Computed properties of NbInBi (Cc)

NbInBi was modelled from NbGaBi (Cc; itself made from VSn2 by substitution) by replacing Ga by In.

Structure relaxed by PBE in the program VASP. Relaxed separately: the machine-learned potential PET-OMat-S.

Computing times, on virtual CPUs of a shared server
Method | k-points | One run
PBE (VASP) | 6×6×3 | 2.2 min on 6 CPUs
PET-OMat-S | n/a | under 1 s on 1 CPU
One run is the wall time to compute the 12-atom cell from scratch, at fixed geometry with those k-points, plus any analysis of its bands, orbitals and charges, which differs between methods.

The density of states is a broadened average over interpolated bands, and can be 20% or more from the value at the Fermi level itself.

data_NbInBi
_symmetry_space_group_name_H-M 'Cc'
_symmetry_Int_Tables_number 9
_cell_length_a 5.833
_cell_length_b 10.052
_cell_length_c 10.232
_cell_angle_alpha 90
_cell_angle_beta 105.29
_cell_angle_gamma 90
loop_
_atom_site_label
_atom_site_fract_x
_atom_site_fract_y
_atom_site_fract_z
In1 0.3781 0.7043 0.4978
In2 0.4601 0.6239 0.1693
Nb1 0.0044 0.6298 0.2522
Nb2 0.2408 0.1295 0.7437
Bi1 0.373 0.0393 0.4994
Bi2 0.2937 0.3775 0.3376

Method | Formation energy (eV/atom) | Volume per atom (Å³) | Bulk modulus (GPa) | Density of states within 0.4 eV of E_F (states/eV per atom)
PBE | 0.042 | 24.11 | n/a | 0.62
PET-OMat-S | 0.051 | 24.14 | 76 | n/a

It has no band gap in PBE, and the states at the Fermi level are mainly Nb d.

At 0 K, PET-OMat-S finds no imaginary vibration in a supercell of 48 atoms. In PBE it is unstable against its elements.